Computed properties of ScPt2Co (P4/mmm)

This crystal was built from ZrIr2Co (P4/mmm) by replacing Zr by Sc, then replacing Ir by Pt.

We optimised the atoms and lattice with plane-wave PBEsol in VASP, keeping the symmetry. We then ran the hybrid HSE06 (our DFT code) and r2SCAN (Quantum ESPRESSO) on the result. For comparison we relaxed it with the machine-learned potential SevenNet-l3i5.

Computing times, on virtual CPUs of a shared AMD EPYC server
Method | k-points | One run
PBEsol (VASP) | 9×9×10 | not given
r2SCAN (Quantum ESPRESSO) | 9×9×10 | 4.8 min on 12 CPUs
HSE06 (our DFT code) | 7×7×8 | not given
SevenNet-l3i5 | n/a | under 1 s on 1 CPU
PBEsol+DMFT (w2dynamics) | 16×16×16 | not given
One run is the wall time to compute the 4-atom cell from scratch, at fixed geometry with those k-points, plus any analysis of its bands, orbitals and charges, which differs between methods. DMFT's k-points and times are for primitive cells, which can have fewer atoms, and one run covers its bands and all the iterations of its loop.

The Fermi velocity is from interpolated bands, which at times puts it 10 to 20% too low. HSE06 tends to make a metal's bands too wide and its moments too large, so a GGA is often nearer to measurement. The density of states is a broadened average over interpolated bands, and can be 20% or more from the value at the Fermi level itself. Bulk ScPt2Co was computed with parallel spins. At its relaxed geometry under PBEsol, the lower of two antiparallel starts ends about 55 meV per magnetic atom higher, and no other order was tried.

The crystal is tetragonal (P4/mmm). Its primitive cell in extended XYZ format, in Å:
4
Lattice="0 0 3.8955 -3.8955 0 0 0 -3.8268 0" pbc="T T T"
Co -1.948 0 1.948
Sc 0 0 0
Pt -1.948 -1.913 0
Pt 0 -1.913 1.948

Property | Method and value
Formation energy (eV/atom) | PBEsol gives −0.764, SevenNet-l3i5 gives −0.807
Spin moment per atom (μB) | PBEsol gives 0.39, HSE06 gives 0.47, r2SCAN gives 0.42
Volume per atom (Å³) | PBEsol gives 14.52, SevenNet-l3i5 gives 15.23
Bulk modulus (GPa) | SevenNet-l3i5 gives 191
Density of states at E_F (states/eV per atom) | PBEsol gives 0.90, HSE06 gives 0.26, r2SCAN gives 0.47
Mean Fermi velocity (10⁵ m/s) | PBEsol gives 2.7, r2SCAN gives 4.1

It has no band gap in PBEsol, and the states at the Fermi level are mainly Co d. It has none in HSE06 either. VdW-DF2 in the program VASP disagrees on the volume per atom, giving 16.48 Å³. Dynamical mean-field theory (PBEsol+DMFT in w2dynamics; U = 7.3 eV and J = 0.88 eV on Co d) describes the paramagnet at 600 K. Such results depend on U and J. The paramagnet is a metal whose quasiparticles are damped, so its mass enhancement is rough. It has a mass enhancement of 3.4 and unscreened d moments of up to 1.3 μB.

At 0 K, SevenNet-l3i5 finds no imaginary vibration in a supercell of 32 atoms.